Relaxed structures: MoSSe

A uniaxial stress strained MoSSe along [1-100]. Positive strain is tensile. The atoms and the rest of the lattice relaxed, so that the only stress is the imposed one.

MoSSe (P-6m2), -0.8% uniaxial strain along [1-100], relaxed in PBE+D3(BJ) (VASP):
{"group": "Amm2", "cell": {"a": 12.414, "b": 3.216, "c": 5.516}, "sites": [["Mo", "2a", 0, 0, 0.0001], ["Mo", "2b", 0.5, 0, 0.3331], ["S", "4c", 0.3753, 0, 0.9992], ["Se", "4c", 0.1373, 0, 0.3342]]}

MoSSe (P-6m2), -1.6% uniaxial strain along [1-100], relaxed in PBE+D3(BJ) (VASP):
{"group": "Amm2", "cell": {"a": 12.428, "b": 3.222, "c": 5.472}, "sites": [["Mo", "2a", 0, 0, 0.0002], ["Mo", "2b", 0.5, 0, 0.333], ["S", "4c", 0.3751, 0, 0.9984], ["Se", "4c", 0.1374, 0, 0.335]]}

MoSSe (P-6m2), -2.4% uniaxial strain along [1-100], relaxed in PBE+D3(BJ) (VASP):
{"group": "Amm2", "cell": {"a": 12.44, "b": 3.229, "c": 5.427}, "sites": [["Mo", "2a", 0, 0, 0.0003], ["Mo", "2b", 0.5, 0, 0.3328], ["S", "4c", 0.375, 0, 0.9976], ["Se", "4c", 0.1376, 0, 0.3359]]}

MoSSe (P-6m2), -2.4% uniaxial strain along [1-100], other dimensions held, relaxed in PBE+D3(BJ) (VASP):
{"group": "Amm2", "cell": {"a": 12.4, "b": 3.21, "c": 5.427}, "sites": [["Mo", "2a", 0, 0, 0.0002], ["Mo", "2b", 0.5, 0, 0.3329], ["S", "4c", 0.3744, 0, 0.998], ["Se", "4c", 0.1382, 0, 0.3354]]}
